PbAsSe (Pnna)

PbAsSe was built from GeAsSe (Pnna) by replacing Ge by Pb.

Method
r2SCAN+rVV10: meta-GGA DFT (VASP), gave the structure
rev-vdW-DF2: plane-wave DFT (VASP), relaxed for itself

Computing times, on virtual CPUs of a shared Intel Xeon server
Method | k-points | One run
r2SCAN+rVV10 (VASP) | 7×3×3 | 5.2 min on 16 CPUs
rev-vdW-DF2 (VASP) | 7×3×3 | 4.5 min on 12 CPUs
r2SCAN-L (VASP) | 7×3×3 | 3.4 min on 16 CPUs
revTPSS (VASP) | 7×3×3 | 6.7 min on 6 CPUs
HSE06 (VASP) | 4×2×2 | 78 min on 16 CPUs
One run is the wall time to compute the 24-atom cell from scratch, at fixed geometry with those k-points, plus any analysis of its bands, orbitals and charges, which differs between methods.

An atom moved by 1.0 Å as the cell relaxed, so its bonds may not be those that it was built with. The cell's proportions changed by 60% as it relaxed. A machine-learned potential finds that this structure, once disturbed, distorts and gains at least 130 meV per atom. The density of states is a broadened average over interpolated bands, and can be 20% or more from the value at the Fermi level itself.

Structure
Orthorhombic, Pnna (No. 52), with a = 7.167 Å, b = 9.650 Å, c = 10.066 Å
Pb 4c (1/4, 0, 0.2317), 4d (0.135, 1/4, 3/4)
As 8e (0.402, 0.060, 0.5929)
Se 8e (0.349, 0.216, 0.0543)

Properties
Formation energy (eV/atom): r2SCAN+rVV10 gives −0.043, rev-vdW-DF2 gives −0.006
Volume per atom (Å³): r2SCAN+rVV10 gives 29.01, rev-vdW-DF2 gives 29.48
Density of states within 0.4 eV of E_F (states/eV per atom): r2SCAN+rVV10 gives 0.37, rev-vdW-DF2 gives 0.42

It has no band gap in r2SCAN+rVV10, and the states at the Fermi level are mainly As p, Se p and Pb p.